Crystal record: InSb3Se3Te3 (Pm)

The starting structure is that of Sb2Te3 (R-3m), with 1/2 of the Te replaced by Se and 1/4 of the Sb replaced by In in one ordered arrangement.

How was it computed?
PBE+D3(BJ): plane-wave DFT (GPAW), gave the structure
PET-OMat-S+D3(BJ): machine-learned potential, relaxed for itself

Computing times, on virtual CPUs of a shared server
Method | k-points | One run
PBE+D3(BJ) (GPAW) | 6×4×3 | 3.1 min on 6 CPUs
r2SCAN+rVV10 (VASP) | 6×4×3 | not given
PET-OMat-S+D3(BJ) | n/a | under 1 s on 1 CPU
One run is the wall time to compute the 10-atom cell from scratch, at fixed geometry with those k-points, plus any analysis of its bands, orbitals and charges, which differs between methods.

Where are the atoms?
data_InSb3Se3Te3
_symmetry_space_group_name_H-M 'Pm'
_symmetry_Int_Tables_number 6
_cell_length_a 7.137
_cell_length_b 4.15
_cell_length_c 9.807
_cell_angle_alpha 90
_cell_angle_beta 102.61
_cell_angle_gamma 90
loop_
_atom_site_label
_atom_site_fract_x
_atom_site_fract_y
_atom_site_fract_z
Se1 0.992 0.5 0.0101
Se2 0.7218 0 0.6374
Se3 0.2767 0 0.3583
In1 0.908 0 0.1942
Sb1 0.3886 0.5 0.204
Sb2 0.6173 0.5 0.8018
Sb3 0.0948 0 0.8029
Te1 0.2148 0.5 0.626
Te2 0.7832 0.5 0.3648
Te3 0.5027 0 0.0005

In has 3 Se at 2.77 to 2.90 and 3 Te at 2.92 to 3.09 Å; Sb has 3 Se at 2.79 to 3.10 and 3 Te at 2.91 to 3.13 Å.

What does the calculation predict?
Formation energy (eV/atom): PBE+D3(BJ) gives −0.227, PET-OMat-S+D3(BJ) gives −0.241
Volume per atom (Å³): PBE+D3(BJ) gives 28.35, PET-OMat-S+D3(BJ) gives 28.51
Bulk modulus (GPa): PET-OMat-S+D3(BJ) gives 40

It has no band gap in PBE+D3(BJ).

What is known of its stability?
At 0 K, PET-OMat-S+D3(BJ) finds no imaginary vibration in a supercell of 80 atoms.